Relaxed structures: MoPt2Si3

In MoPt2Si3, one Pt atom in 8 (10-fold site) was replaced by Pd, Ag or Ir. All runs used one cell of 24 atoms, in which the atoms and the lattice relaxed.

MoPt2Si3 (Pmc21), relaxed in r2SCAN+SOC:
{"group": "Pmc2_1", "cell": {"a": 3.488, "b": 9.194, "c": 5.496}, "sites": [["Mo", "2a", 0, 0.1051, 0.0002], ["Pt", "2a", 0, 0.2152, 0.4993], ["Pt", "2b", 0.5, 0.4705, 0.5005], ["Si", "2a", 0, 0.3733, 0.1556], ["Si", "2b", 0.5, 0.0657, 0.3288], ["Si", "2b", 0.5, 0.2782, 0.816]]}

MoPt2Si3 (Pmc21), relaxed in HSE12s:
{"group": "Pmc2_1", "cell": {"a": 3.458, "b": 9.144, "c": 5.48}, "sites": [["Mo", "2a", 0, 0.1048, 0], ["Pt", "2a", 0, 0.2141, 0.4993], ["Pt", "2b", 0.5, 0.4696, 0.5006], ["Si", "2a", 0, 0.3728, 0.1565], ["Si", "2b", 0.5, 0.0645, 0.3263], ["Si", "2b", 0.5, 0.2776, 0.8178]]}

Pd substituting for Pt (10-fold site) in MoPt2Si3 (Pmc21), 1 in 8, relaxed in r2SCAN:
24
Lattice="-3.475 0.0035 -5.5054 3.475 0.0035 -5.5054 0 -9.2145 0.0058" pbc="T T T"
Si 0.008 -3.434 -9.13
Pt 0.004 -7.231 -8.251
Mo 0.004 -0.967 -8.26
Pt -1.738 -4.87 -8.25
Pd 1.738 -4.898 -8.245
Si -1.738 -8.611 -7.31
Si 1.738 -8.607 -7.308
Si -1.738 -2.561 -7.245
Si 1.738 -2.572 -7.247
Si -0.007 -5.773 -6.356
Mo 0 -8.241 -5.503
Pt -1.738 -4.325 -5.473
Pt 1.738 -4.327 -5.515
Pt 0 -1.97 -5.504
Si -1.738 -0.59 -4.559
Si 1.738 -0.593 -4.556
Si -1.738 -6.647 -4.499
Si 1.738 -6.641 -4.488
Si -0.008 -3.438 -3.624
Mo -0.004 -0.97 -2.754
Pt -0.004 -7.234 -2.745
Si 0.007 -5.776 -0.85
Mo 0 -8.244 0.003
Pt 0 -1.973 0.001

Pd substituting for Pt (10-fold site) in MoPt2Si3 (Pmc21), 1 in 8, relaxed in PBEsol:
24
Lattice="-3.4735 0.0033 -5.4742 3.4735 0.0033 -5.4742 0 -9.1541 0.0056" pbc="T T T"
Si 0.009 -3.425 -9.083
Pt 0.003 -7.193 -8.215
Pt -1.737 -4.86 -8.182
Pd 1.737 -4.888 -8.175
Mo 0.004 -0.962 -8.219
Si -1.737 -8.563 -7.265
Si 1.737 -8.559 -7.263
Si 1.737 -2.551 -7.21
Si -1.737 -2.54 -7.209
Si -0.006 -5.723 -6.326
Mo 0 -8.186 -5.476
Pt 1.737 -4.277 -5.461
Pt 0 -1.948 -5.485
Pt -1.737 -4.274 -5.422
Si -1.737 -6.605 -4.473
Si 1.737 -6.602 -4.468
Si -1.737 -0.579 -4.531
Si 1.737 -0.582 -4.527
Si -0.009 -3.428 -3.609
Pt -0.003 -7.196 -2.741
Mo -0.004 -0.965 -2.744
Si 0.006 -5.726 -0.852
Mo 0 -8.189 -0.002
Pt 0 -1.951 -0.011

Pd substituting for Pt (10-fold site) in MoPt2Si3 (Pmc21), 1 in 8, relaxed in HSE06:
24
Lattice="-3.4584 0.0028 -5.4907 3.4584 0.0028 -5.4907 0 -9.1668 0.0046" pbc="T T T"
Si 0.008 -3.42 -9.11
Pt 0.006 -7.202 -8.232
Pt -1.729 -4.858 -8.223
Pd 1.729 -4.884 -8.219
Mo 0.003 -0.962 -8.238
Si -1.729 -8.572 -7.284
Si 1.729 -8.573 -7.279
Si 1.729 -2.552 -7.231
Si -1.729 -2.543 -7.233
Si -0.006 -5.742 -6.345
Mo 0 -8.2 -5.489
Pt -1.729 -4.291 -5.457
Pt 1.729 -4.292 -5.495
Pt -0.001 -1.954 -5.492
Si -1.729 -6.617 -4.495
Si 1.729 -6.613 -4.482
Si -1.729 -0.58 -4.537
Si 1.729 -0.586 -4.536
Si -0.008 -3.422 -3.619
Pt -0.006 -7.205 -2.741
Mo -0.003 -0.965 -2.748
Si 0.006 -5.745 -0.855
Mo 0 -8.203 0.001
Pt 0.001 -1.957 -0.001

Ag substituting for Pt (10-fold site) in MoPt2Si3 (Pmc21), 1 in 8, relaxed in r2SCAN:
24
Lattice="-3.4749 0.0194 -5.5303 3.4749 0.0194 -5.5303 0 -9.2564 0.0322" pbc="T T T"
Si -0.036 -3.386 -9.188
Pt -0.004 -7.237 -8.262
Pt -1.737 -4.865 -8.274
Mo 0.001 -0.943 -8.298
Ag 1.737 -4.961 -8.244
Si -1.737 -8.631 -7.325
Si 1.737 -8.614 -7.329
Si -1.737 -2.554 -7.268
Si 1.737 -2.519 -7.246
Si -0.038 -5.801 -6.327
Mo 0.004 -8.273 -5.514
Pt -1.737 -4.322 -5.456
Pt 1.737 -4.329 -5.548
Pt -3.467 -1.96 -5.535
Pt -0.008 -1.96 -5.535
Si -1.737 -0.567 -4.572
Si 1.737 -0.583 -4.576
Si -1.737 -6.715 -4.531
Si 1.737 -6.653 -4.494
Si 0.036 -3.405 -3.657
Mo -0.001 -0.962 -2.768
Pt 0.004 -7.256 -2.731
Si 0.038 -5.82 -0.797
Mo -0.004 -8.292 0.016

Ag substituting for Pt (10-fold site) in MoPt2Si3 (Pmc21), 1 in 8, relaxed in PBEsol:
24
Lattice="-3.4733 0.0188 -5.4993 3.4733 0.0188 -5.4993 0 -9.1915 0.0313" pbc="T T T"
Si -0.035 -3.379 -9.142
Mo 0.001 -0.94 -8.258
Pt -0.003 -7.196 -8.228
Pt -1.737 -4.856 -8.203
Ag 1.737 -4.941 -8.175
Si -1.737 -8.581 -7.28
Si 1.737 -8.565 -7.285
Si -1.737 -2.533 -7.232
Si 1.737 -2.497 -7.21
Si -0.042 -5.748 -6.298
Mo 0.004 -8.213 -5.488
Pt 1.737 -4.278 -5.494
Pt -0.009 -1.937 -5.516
Pt -1.737 -4.266 -5.402
Si -1.737 -6.669 -4.501
Si 1.737 -6.612 -4.473
Si -1.737 -0.556 -4.545
Si 1.737 -0.572 -4.55
Si 0.035 -3.397 -3.643
Mo -0.001 -0.959 -2.759
Pt 0.003 -7.215 -2.729
Si 0.042 -5.767 -0.799
Mo -0.004 -8.231 0.011
Pt 0.009 -1.956 -0.016

Ag substituting for Pt (10-fold site) in MoPt2Si3 (Pmc21), 1 in 8, relaxed in HSE06:
24
Lattice="-3.4629 0.0214 -5.5123 3.4629 0.0214 -5.5123 0 -9.2068 0.0357" pbc="T T T"
Si -0.04 -3.366 -9.163
Mo 0.002 -0.936 -8.27
Pt -0.002 -7.205 -8.237
Pt -1.731 -4.85 -8.239
Ag 1.731 -4.943 -8.207
Si -1.731 -8.589 -7.292
Si 1.731 -8.573 -7.294
Si -1.731 -2.53 -7.248
Si 1.731 -2.489 -7.22
Si -0.04 -5.765 -6.309
Mo 0.003 -8.228 -5.496
Pt 1.731 -4.287 -5.52
Pt -3.453 -1.94 -5.517
Pt -0.01 -1.94 -5.517
Pt -1.731 -4.281 -5.431
Si 1.731 -0.572 -4.554
Si -1.731 -6.684 -4.522
Si 1.731 -6.624 -4.483
Si -1.731 -0.555 -4.548
Si 0.04 -3.387 -3.651
Mo -0.002 -0.958 -2.758
Pt 0.002 -7.226 -2.724
Si 0.04 -5.786 -0.797
Mo -0.003 -8.249 0.016

Ir substituting for Pt (10-fold site) in MoPt2Si3 (Pmc21), 1 in 8, relaxed in r2SCAN:
24
Lattice="-3.4788 -0.0105 -5.4912 3.4788 -0.0105 -5.4912 0 -9.2094 -0.0176" pbc="T T T"
Mo 0 -8.261 -10.992
Si 0.026 -3.469 -9.082
Pt -0.001 -7.258 -8.253
Ir 1.739 -4.882 -8.242
Mo -0.003 -0.974 -8.231
Si -1.739 -8.625 -7.298
Si 1.739 -8.629 -7.303
Si 1.739 -2.617 -7.268
Si -1.739 -2.579 -7.237
Si 0.025 -5.767 -6.395
Mo 0 -8.251 -5.501
Pt -1.739 -4.357 -5.517
Pt 1.739 -4.343 -5.483
Pt 0.008 -1.985 -5.484
Pt 3.471 -1.985 -5.484
Si -1.739 -6.62 -4.485
Si 1.739 -6.649 -4.501
Si -1.739 -0.617 -4.547
Si 1.739 -0.604 -4.544
Si -0.026 -3.458 -3.59
Pt 0.001 -7.248 -2.762
Pt 1.739 -4.88 -2.758
Mo 0.003 -0.964 -2.74
Si -0.025 -5.757 -0.904

Ir substituting for Pt (10-fold site) in MoPt2Si3 (Pmc21), 1 in 8, relaxed in PBEsol:
24
Lattice="-3.4775 -0.0104 -5.4601 3.4775 -0.0104 -5.4601 0 -9.1518 -0.0174" pbc="T T T"
Si 0.025 -3.458 -9.035
Pt -0.001 -7.222 -8.218
Pt -1.739 -4.883 -8.178
Ir 1.739 -4.874 -8.174
Mo -0.003 -0.97 -8.19
Si -1.739 -8.577 -7.256
Si 1.739 -8.581 -7.26
Si -1.739 -2.558 -7.198
Si 1.739 -2.595 -7.227
Si 0.026 -5.719 -6.365
Mo -0.001 -8.198 -5.476
Pt -1.739 -4.308 -5.463
Pt 0.008 -1.964 -5.464
Pt 3.469 -1.964 -5.464
Pt 1.739 -4.293 -5.426
Si -1.739 -6.585 -4.465
Si 1.739 -6.612 -4.479
Si -1.739 -0.606 -4.518
Si 1.739 -0.592 -4.515
Si -0.025 -3.448 -3.575
Pt 0.001 -7.212 -2.758
Mo 0.003 -0.959 -2.73
Si -0.026 -5.709 -0.904
Mo 0.001 -8.188 -0.016

Ir substituting for Pt (10-fold site) in MoPt2Si3 (Pmc21), 1 in 8, relaxed in r2SCAN+SOC:
24
Lattice="-3.4804 -0.0101 -5.486 3.4804 -0.0101 -5.486 0 -9.1995 -0.017" pbc="T T T"
Mo 0 -8.252 -10.983
Si 0.025 -3.466 -9.071
Pt -0.001 -7.246 -8.245
Ir 1.74 -4.878 -8.232
Mo -0.003 -0.973 -8.224
Si -1.74 -8.611 -7.294
Si 1.74 -8.614 -7.299
Si 1.74 -2.613 -7.26
Si -1.74 -2.575 -7.229
Si 0.024 -5.759 -6.387
Mo 0 -8.242 -5.497
Pt -1.74 -4.35 -5.509
Pt 1.74 -4.338 -5.475
Pt 0.008 -1.987 -5.479
Pt 3.472 -1.987 -5.479
Si -1.74 -6.614 -4.479
Si 1.74 -6.641 -4.496
Si -1.74 -0.62 -4.546
Si 1.74 -0.607 -4.543
Si -0.025 -3.456 -3.585
Pt 0.001 -7.236 -2.759
Pt 1.74 -4.875 -2.752
Mo 0.003 -0.962 -2.738
Si -0.024 -5.749 -0.901

Ir substituting for Pt (10-fold site) in MoPt2Si3 (Pmc21), 1 in 8, relaxed in HSE06:
24
Lattice="-3.4636 -0.0105 -5.475 3.4636 -0.0105 -5.475 0 -9.1602 -0.0175" pbc="T T T"
Mo 0 -8.22 -10.96
Si 0.025 -3.453 -9.058
Pt -0.005 -7.224 -8.23
Pt -1.732 -4.876 -8.22
Ir 1.732 -4.865 -8.214
Mo -0.003 -0.965 -8.208
Si -1.732 -8.588 -7.264
Si 1.732 -8.585 -7.275
Si 1.732 -2.598 -7.255
Si -1.732 -2.561 -7.226
Si 0.025 -5.735 -6.378
Mo 0 -8.21 -5.485
Pt -1.732 -4.322 -5.499
Pt 1.732 -4.31 -5.461
Pt 0.007 -1.969 -5.47
Pt 3.456 -1.969 -5.47
Si -1.732 -6.589 -4.476
Si 1.732 -6.618 -4.498
Si -1.732 -0.608 -4.523
Si 1.732 -0.595 -4.522
Si -0.025 -3.443 -3.583
Pt 0.005 -7.214 -2.755
Mo 0.003 -0.955 -2.733
Si -0.025 -5.724 -0.903

Ir substituting for Pt (10-fold site) in MoPt2Si3 (Pmc21), 1 in 8, relaxed in HSE12s:
24
Lattice="-3.4523 -0.01 -5.4679 3.4523 -0.01 -5.4679 0 -9.1454 -0.0168" pbc="T T T"
Mo 0 -8.206 -10.944
Si 0.025 -3.444 -9.045
Pt -0.005 -7.211 -8.217
Ir 1.726 -4.853 -8.207
Mo -0.003 -0.963 -8.197
Si -1.726 -8.575 -7.253
Si 1.726 -8.572 -7.262
Si -1.726 -2.557 -7.219
Si 1.726 -2.595 -7.248
Si 0.025 -5.729 -6.367
Mo 0 -8.196 -5.476
Pt -1.726 -4.317 -5.495
Pt 1.726 -4.305 -5.459
Pt 0.007 -1.966 -5.461
Pt 3.445 -1.966 -5.461
Si -1.726 -6.576 -4.471
Si 1.726 -6.606 -4.492
Si -1.726 -0.605 -4.516
Si 1.726 -0.593 -4.514
Si -0.025 -3.434 -3.577
Pt 0.005 -7.201 -2.749
Pt 1.726 -4.856 -2.745
Mo 0.003 -0.953 -2.729
Si -0.025 -5.719 -0.899
